Relaxed structures: ZrAu

In ZrAu, every Zr atom was replaced by Cd, Hf or Ta. Each began in the structure of ZrAu, and the atoms and the lattice relaxed within its symmetry.

ZrAu (Pmma), relaxed in r2SCAN:
{"group": "Pmma", "cell": {"a": 4.943, "b": 3.046, "c": 5.177}, "sites": [["Au", "2f", 0.25, 0.5, 0.3111], ["Zr", "2e", 0.25, 0, 0.7949]]}

ZrAu (Pmma), relaxed in PBEsol:
{"group": "Pmma", "cell": {"a": 4.836, "b": 3.06, "c": 5.119}, "sites": [["Au", "2f", 0.25, 0.5, 0.3164], ["Zr", "2e", 0.25, 0, 0.7993]]}

ZrAu (Pmma), relaxed in r2SCAN+SOC:
{"group": "Pmma", "cell": {"a": 4.923, "b": 3.053, "c": 5.158}, "sites": [["Au", "2f", 0.25, 0.5, 0.3116], ["Zr", "2e", 0.25, 0, 0.795]]}

CdAu (Pmma), relaxed in r2SCAN:
{"group": "Pmma", "cell": {"a": 4.802, "b": 3.134, "c": 4.992}, "sites": [["Au", "2f", 0.25, 0.5, 0.3069], ["Cd", "2e", 0.25, 0, 0.8016]]}

CdAu (Pmma), relaxed in PBEsol:
{"group": "Pmma", "cell": {"a": 4.761, "b": 3.068, "c": 4.983}, "sites": [["Au", "2f", 0.25, 0.5, 0.3146], ["Cd", "2e", 0.25, 0, 0.8092]]}

CdAu (Pmma), relaxed in r2SCAN+SOC:
{"group": "Pmma", "cell": {"a": 4.786, "b": 3.121, "c": 4.996}, "sites": [["Au", "2f", 0.25, 0.5, 0.3104], ["Cd", "2e", 0.25, 0, 0.8044]]}

HfAu (Pmma), unstable to distortion according to a learned potential, relaxed in r2SCAN+SOC:
{"group": "Pmma", "cell": {"a": 4.742, "b": 3.271, "c": 4.914}, "sites": [["Au", "2f", 0.25, 0.5, 0.3021], ["Hf", "2e", 0.25, 0, 0.7811]]}

TaAu (Pmma), relaxed in PBEsol:
{"group": "Pmma", "cell": {"a": 4.657, "b": 2.862, "c": 5.08}, "sites": [["Au", "2f", 0.25, 0.5, 0.3366], ["Ta", "2e", 0.25, 0, 0.8329]]}

TaAu (Pmma), relaxed in r2SCAN+SOC:
{"group": "Pmma", "cell": {"a": 4.665, "b": 2.887, "c": 5.099}, "sites": [["Au", "2f", 0.25, 0.5, 0.336], ["Ta", "2e", 0.25, 0, 0.8321]]}

CdAu (Pmma), held on the lattice of ZrAu, relaxed in r2SCAN:
{"group": "Pmma", "cell": {"a": 4.945, "b": 3.045, "c": 5.178}, "sites": [["Au", "2f", 0.25, 0.5, 0.3045], ["Cd", "2e", 0.25, 0, 0.8002]]}

CdAu (Pmma), held on the lattice of ZrAu, relaxed in PBEsol:
{"group": "Pmma", "cell": {"a": 4.836, "b": 3.06, "c": 5.119}, "sites": [["Au", "2f", 0.25, 0.5, 0.3159], ["Cd", "2e", 0.25, 0, 0.8094]]}

CdAu (Pmma), held on the lattice of ZrAu, relaxed in r2SCAN+SOC:
{"group": "Pmma", "cell": {"a": 4.924, "b": 3.052, "c": 5.159}, "sites": [["Au", "2f", 0.25, 0.5, 0.3084], ["Cd", "2e", 0.25, 0, 0.803]]}
